ZnTiO3 (Imma)

The starting structure is that of CaTiO3 (Imma), with Ca replaced by Zn.

The geometry is from PBEsol (GPAW, 800 eV cutoff) under symmetry constraints. Single-point runs followed with PBEsol+U (VASP; U = 4.2 eV on Ti d, U = 4 eV on Mn d, U = 5 eV on Zn d) and r2SCAN (Quantum ESPRESSO). Values from the machine-learned potential CHGNet 0.3.0 follow a separate relaxation.

Computing times, on virtual CPUs of a shared server
Method | k-points | One run
PBEsol (GPAW) | 6×6×6 | 6.2 min on 2 CPUs
PBEsol+U (VASP) | 6×6×6 | not given
r2SCAN (Quantum ESPRESSO) | 6×6×6 | not given
CHGNet 0.3.0 | n/a | under 1 s on 1 CPU
One run is the wall time to compute the 10-atom cell from scratch, at fixed geometry with those k-points, plus any analysis of its bands, orbitals and charges, which differs between methods.

A machine-learned potential finds that this structure, once disturbed, distorts and gains at least 47 meV per atom. In PBEsol, the valence edge lies off the points of symmetry and was only roughly located, which at times puts the hole mass 10% or more off.

data_ZnTiO3
_symmetry_space_group_name_H-M 'Imma'
_symmetry_Int_Tables_number 74
_cell_length_a 5.463
_cell_length_b 7.395
_cell_length_c 4.993
_cell_angle_alpha 90
_cell_angle_beta 90
_cell_angle_gamma 90
loop_
_atom_site_label
_atom_site_fract_x
_atom_site_fract_y
_atom_site_fract_z
O1 0.25 0.0775 0.75
O2 0 0.25 0.3438
Ti1 0 0 0.5
Zn1 0 0.75 0.0417

Ti has 6 O at 1.94 to 2.01 Å; Zn has 5 O at 1.92 to 2.14 Å.

Property | Method and value
Band gap (eV) | PBEsol gives 1.88, PBEsol+U gives 2.50, r2SCAN gives 2.45
Formation energy (eV/atom) | PBEsol gives −2.364
Volume per atom (Å³) | PBEsol gives 10.09, CHGNet 0.3.0 gives 10.47
Harmonic-mean hole mass (m_e) | PBEsol gives 1.20, PBEsol+U gives 1.13

In PBEsol the gap is indirect; the valence edge is mainly O p; the conduction edge is mainly Ti d.

A sample of this composition has been made, with a cell that fits R-3 (Kito et al., 2006).

At 0 K, CHGNet 0.3.0 finds it unstable, with imaginary vibration at the zone centre (down to 223i cm⁻¹).